Crystal record: VWPt2 (Cmmm)

This crystal was modelled from VWIr2 (Cmmm) by replacing Ir by Pt.

How was it computed?
Our DFT code relaxed the cell in r2SCAN, with our DFT code's soft PAW datasets, plane waves to 500 eV, Gaussian smearing of 0.1 eV. A copy was also relaxed with the hybrid HSE06 (our DFT code).

Computing times, on virtual CPUs of a shared AMD EPYC server
Method | k-points | One run
r2SCAN (our DFT code) | 8×8×13 | 40 s on 1 CPU
TPSS (VASP) | 8×8×13 | not given
rMS-RPBEl (VASP) | 8×8×13 | not given
HSE06 (our DFT code) | 7×7×11 | 33 s on 4 CPUs
HISS+SOC (our DFT code) | 7×7×11 | 1.8 min on 12 CPUs
PBEsol+DMFT (w2dynamics) | 18×10×10 | not given
One run is the wall time to compute the 4-atom cell from scratch, at fixed geometry with those k-points, plus any analysis of its bands, orbitals and charges, which differs between methods. DMFT's k-points and times are for primitive cells, which can have fewer atoms, and one run covers its bands and all the iterations of its loop.

The plasma energy is the unscreened one, from the bands' slopes on the Fermi surface, which was sampled on a fine grid of its own, and not on the k-mesh. It is not the plasmon's energy, which is shifted by transitions between bands. Among metals that have been measured, Drude fits to optical data mostly come within 10% of such values for simple and noble metals. They are up to about 40% lower for transition metals and their compounds, and lower still for strongly correlated ones. The mean over directions is a root mean square. Spin-orbit coupling can matter with Pt and W: in tests on metals with 5d elements, it lowered the plasma energy by 5% typically and 17% at most. The product ρλ of resistivity and mean free path follows from the Fermi surface alone, which was sampled on a fine grid of its own, and not on the k-mesh. It assumes one mean free path λ for all electrons, and gives neither ρ nor λ by itself. The smaller it is, the less resistivity a thin film's or wire's surfaces add. As a guide to real films it is rough: among metals that have been measured, fits to resistivity against thickness match it for some, and are larger for most, at times tenfold. The mean over directions is a harmonic one. Spin-orbit coupling can matter with Pt and W: in tests on W and Pt, it raised ρλ by 10 to 25%. The resistivity is only the part that phonons cause in a perfect, ordered crystal, by the Boltzmann equation with harmonic phonons and no thermal expansion. In tests, half of 74 compounds measured 1.1 to 2 times r2SCAN's value, or 1.2 to 2.1 times PBEsol's, in part from their defects. A quarter measured more, carbides often several times as much, and a few about a third less than was computed. Spin-orbit coupling is left out, and can matter with Pt or W: in tests with Ta, W, Re, Ir and Pt, leaving it out put the resistivity 4 to 36% low. The mean over directions is the inverse of the mean conductivity, and is near a polycrystal's value. HSE06 tends to make a metal's bands too wide and its moments too large, so a GGA is often nearer to measurement.

What does the calculation predict?
Property | Method and value
Volume per atom (Å³) | r2SCAN gives 14.68, HSE06 gives 14.52
Resistivity from phonons at 300 K (mean over directions), in μΩ cm | r2SCAN gives 20.9
Drude plasma energy (mean over directions), in eV | r2SCAN gives 5.94
Resistivity times mean free path, ρλ (mean over directions), in 10⁻¹⁶ Ω m² | r2SCAN gives 8.08

It has no band gap in r2SCAN, and the states at the Fermi level are mainly V d, W d and Pt d. It has none in HSE06 or HISS+SOC either. Dynamical mean-field theory (PBEsol+DMFT in w2dynamics; U = 4.9 eV and J = 0.64 eV on V d) describes the paramagnet at 600 K. Such results depend on U and J. The paramagnet is a Fermi liquid. It has a mass enhancement of 1.2 and no large unscreened d moment.

What is known of its stability?
At 0 K, r2SCAN finds no imaginary vibration in a supercell of 180 atoms, though the machine-learned potential SevenNet-0 finds it unstable, with imaginary vibration at the zone centre (down to 89i cm⁻¹).

Where are the atoms?
The crystal is orthorhombic (Cmmm). Its primitive cell in extended XYZ format, in Å:
4
Lattice="2.6926 -4.0445 0 2.6926 4.0445 0 0 0 2.6954" pbc="T T T"
V 0 0 0
W 2.693 0 0
Pt 1.346 2.022 1.348
Pt 1.346 -2.022 1.348